Relaxed structures: TiSnS4

The outermost plane of S on both faces of a (110) film of TiSnS4 was replaced by Se or Te. The film has 18 atoms in its cell. They relaxed, at the in-plane lattice that an earlier step gave it.

A (110) film of TiSnS4, about 8 Å thick (on the ordered crystal's own axes), relaxed in PBEsol (GPAW):
18
Lattice="7.1328 0.0003 0 -0.1007 7.132 0 0 0 18.1651" pbc="T T F"
S 3.356 3.185 6.24
S 6.971 0.031 6.467
S 3.775 6.933 6.457
S 6.836 3.266 6.722
Sn 1.966 1.308 6.841
Ti 5.083 1.757 6.875
S 5.062 5.087 8.909
S 1.488 5.009 8.974
Ti 6.859 3.339 9.083
Sn 6.808 6.905 9.083
S 5.096 1.669 9.191
S 1.522 1.592 9.256
Ti 1.502 4.921 11.29
Sn 4.619 5.37 11.324
S 6.881 3.413 11.443
S 6.746 6.647 11.698
S 2.709 6.878 11.709
S 3.228 3.493 11.926

A (110) film of TiSnS4, about 8 Å thick (on the ordered crystal's own axes), with Se for the outermost S, relaxed in PBEsol (GPAW):
18
Lattice="7.1328 0.0003 0 -0.1007 7.132 0 0 0 18.6906" pbc="T T F"
Se 3.347 3.275 6.367
S 6.962 0.016 6.713
S 3.767 6.923 6.706
S 6.78 3.313 6.985
Sn 1.955 1.29 7.055
Ti 5.124 1.718 7.138
S 1.486 5.015 9.24
S 5.059 5.085 9.216
Ti 6.859 3.339 9.345
Sn 6.808 6.905 9.345
S 1.525 1.593 9.475
S 5.098 1.663 9.451
Ti 1.46 4.961 11.552
Sn 4.629 5.388 11.636
S 6.937 3.365 11.706
S 6.755 6.663 11.978
S 2.716 6.887 11.985
Se 3.237 3.404 12.324

A (110) film of TiSnS4, about 8 Å thick (on the ordered crystal's own axes), with Te for the outermost S, relaxed in PBEsol (GPAW):
18
Lattice="7.1328 0.0003 0 -0.1007 7.132 0 0 0 18.6906" pbc="T T F"
Te 3.368 3.467 6.203
S 3.688 6.992 6.632
S 6.822 7.108 6.691
Sn 1.87 1.343 6.962
S 6.692 3.395 6.977
Ti 5.19 1.654 7.139
S 1.477 5.03 9.243
Ti 6.859 3.339 9.345
S 5.059 5.074 9.285
Sn 6.808 6.905 9.345
S 1.525 1.604 9.406
S 5.108 1.648 9.448
Ti 1.394 5.024 11.552
S 7.025 3.284 11.714
Sn 4.714 5.335 11.729
S 6.794 6.703 12
S 2.795 6.818 12.059
Te 3.217 3.211 12.488
